Computed properties of Tl2Pb2CuO6 (I4/mmm)

Tl2Pb2CuO6 was modelled from Tl2Ba2CuO6 (I4/mmm) by replacing Ba by Pb.

Method
The DFT code relaxed the cell in PBE, with the DFT code's soft PAW datasets, plane waves to 420 eV, Gaussian smearing of 0.1 eV. A copy was also relaxed with the machine-learned potential SevenNet-l3i5 and r2SCAN.

Computing times, on virtual CPUs of a shared Intel Xeon (Granite Rapids) server
Method | k-points | One run
PBE | 9×9×9 | 61 s on 1 CPU
r2SCAN | 9×9×9 | 2.5 min on 1 CPU
SevenNet-l3i5 | n/a | under 1 s on 1 CPU
One run is the wall time to compute the 11-atom cell from scratch, at fixed geometry with those k-points, plus any analysis of its bands, orbitals and charges, which differs between methods.

A machine-learned potential finds that this structure, once disturbed, distorts and gains at least 23 meV per atom. The density of states is a broadened average over interpolated bands, and can be 20% or more from the value at the Fermi level itself.

Structure
Tetragonal, I4/mmm (No. 139), with a = 3.831 Å, c = 23.289 Å
O 4e (0, 0, 0.2115), 4e (0, 0, 0.3879), 4c (0, 1/2, 0)
Cu 2b (0, 0, 1/2)
Pb 4e (0, 0, 0.0773)
Tl 4e (0, 0, 0.3006)

Stability
At 0 K, SevenNet-l3i5 finds it unstable, with imaginary vibration at the zone centre (down to 94i cm⁻¹).

Properties
Formation energy (eV/atom): PBE gives −0.706, SevenNet-l3i5 gives −0.723, r2SCAN gives −0.852
Volume per atom (Å³): PBE gives 15.54, SevenNet-l3i5 gives 15.50, r2SCAN gives 14.93
Density of states within 0.4 eV of E_F (states/eV per atom): PBE gives 0.09, r2SCAN gives 0.08

It has no band gap in PBE, and the states at the Fermi level are mainly Cu d and O p.